LuScFe2O6 (P1)

The starting structure is Materials Project mp-1222824.

VASP relaxed the atoms and the lattice in PBE+U, with PBE PAW potentials (O, Sc_sv, Fe_pv, Lu_3), a 520 eV cutoff, Gaussian smearing of 0.05 eV, U = 5.3 eV on Fe d and 5×5×2 k-points along the computed cell's own vectors. r2SCAN was run once at that geometry, with no U, from the same starting spins. The spins are collinear and spin–orbit coupling is left out, so no moment has an orbital part. An atom's moment is the part within a sphere round it, so the atoms' moments needn't add up to the cell's. In a test, such moments on V to Ni lay typically 0.2 to 0.4 μB from measured ordered moments. In a test, a search of spin orders like the one below ended with antiparallel spins for three in four known antiferromagnets, and with parallel ones for seven in eight ferromagnets.

Computing times, on virtual CPUs of a shared server
Method | k-points | Work | Runs | Total CPU time
PBE+U (VASP) | 5×5×2 | 1 cell of 30 atoms, relaxed | 6 | 8.8 h
r2SCAN (VASP) | 5×5×2 | 1 cell of 30 atoms, fixed geometry | 1 | 3.6 h
A total includes any relaxation, mostly from another method's geometry, and further runs for band edges, spin states, other properties or references, whose cells and meshes can differ.

The relaxed crystal lies within 0.1 Å of the higher symmetry P3. In a test of crystals so near a higher symmetry, about one in twenty had stopped over 1 meV per atom short of its minimum. With the Lu_3 pseudopotential, Lu's bonds to O and F come out up to about 1% shorter than in all-electron runs with the same functional, and volumes up to 4% smaller. The PBE+U formation energy is against the pure elements, each relaxed by the same method but with no U on Fe. It includes the fitted corrections of Wang et al. (2021) that the Materials Project uses: −0.687 eV for each O and −2.256 eV for each Fe. In a test on known compounds, such values lay typically 0.05 eV per atom from measured enthalpies, and over 0.18 in one case of ten. It doesn't show whether the crystal is stable against other compounds.

Net spin moment of the 30-atom cell: PBE+U gives 0.00 μB, r2SCAN gives 0.00 μB
Formation energy: PBE+U gives −2.874 eV/atom
Volume: PBE+U gives 11.81 Å³ per atom

In PBE+U the state given has antiparallel spins that cancel, and a gap at the computed k-points. Its spins started with sizes of 5 μB on Fe. The crystal was first relaxed from a start with parallel spins, and two other patterns of signs were then tried at that geometry. The lower lay 128 meV per atom of Fe below the first state, so it was relaxed in its turn and is the one given. The first had parallel spins, with a net moment of 30.00 μB for this cell. An order that wasn't tried may lie lower. The relaxation kept the symmetry of the atoms and their starting spins. Any distortions of under 0.02 Å were then averaged out. The crystal started in the space group P3 and ended in P1. That change may belong to this one state at 0 K, and need not be seen in a sample.

The crystal is triclinic (P1). Its 30-atom cell in extended XYZ format, in Å:
30
Lattice="5.9184 -0.0006 -0.0035 -2.9597 5.1259 0.0033 -0.0069 0.0034 11.6751" pbc="T T T"
O -0.012 3.408 6.105
O 5.906 0.014 6.06
O 5.904 0.001 0.284
O 0.006 3.43 0.224
O 2.075 3.233 7.779
O 2.07 0.185 7.779
O 4.711 1.708 7.786
O 3.805 0.132 1.977
O 3.901 3.237 1.969
O 1.168 1.766 1.969
O 2.96 1.699 11.375
O 2.97 1.709 5.481
O 1.046 5.023 9.741
O -1.925 3.527 9.748
O 0.861 1.703 9.745
O 1.869 3.528 3.888
O -1.034 4.983 3.891
O -0.839 1.747 3.883
Sc -0.001 3.419 2.734
Sc 2.958 1.705 9.035
Sc 2.965 1.709 3.186
Fe 1.968 3.406 5.824
Fe 1.979 0.007 5.823
Fe 4.918 1.717 5.824
Fe 3.933 0.003 0.011
Fe 3.947 3.406 0.009
Fe 0.995 1.717 0.011
Lu -0.006 3.417 8.558
Lu 2.95 5.127 8.55
Lu -0.003 0.005 2.721

Spin moments in μB, in the same order of atoms:
PBE+U: 0.08 0.08 −0.08 −0.09 0.10 0.10 −0.08 0.08 −0.09 −0.09 −0.08 0.08 0.10 −0.10 −0.10 0.11 0.11 −0.10 0.00 0.00 0.00 4.26 4.26 −4.20 4.20 −4.26 −4.26 0.00 0.00 0.00
r2SCAN: 0.11 0.11 −0.11 −0.12 0.12 0.12 −0.10 0.10 −0.11 −0.11 −0.11 0.11 0.12 −0.13 −0.13 0.13 0.13 −0.12 0.00 0.00 0.00 4.04 4.04 −3.94 3.94 −4.04 −4.04 0.00 0.00 0.00

The measured ordered moment of Fe is 3.5 μB at 5 K (Disseler et al., 2015; on samples of about this composition whose sites are disordered; it includes the orbital moment), while PBE+U gives 4.26 μB.